Relaxed structures: Ga3AlO6

In Ga3AlO6, a fraction x of the Al atoms was replaced by In. Every composition used one cell of 20 atoms with 2 of these sites, and the atoms and the lattice relaxed.

Ga3InO6 (P1), relaxed in PBEsol (Quantum ESPRESSO):
20
Lattice="0.0018 0.0003 -6.3381 1.7426 -5.4458 1.5837 -6.7333 0.0661 3.1709" pbc="T T T"
O 0.175 -5.313 -3.169
O 0.156 -2.325 -3.171
O -3.277 -1.7 -3.168
Ga -5.15 -1.137 -3.168
In 0.151 -3.875 -1.585
O -4.478 -3.636 -1.583
O -1.966 -3.413 -1.585
Ga -2.194 -1.539 -1.583
O -4.982 -0.202 -1.583
O 0.174 -5.313 0
Ga -3.376 -3.756 0.001
O 0.155 -2.325 -0.002
O -3.278 -1.7 0.001
Ga -5.15 -1.137 0.001
In 0.15 -3.875 1.584
O -4.479 -3.637 1.586
O -1.967 -3.413 1.585
Ga -2.195 -1.539 1.587
O -4.983 -0.202 1.586
Ga -3.377 -3.757 3.171
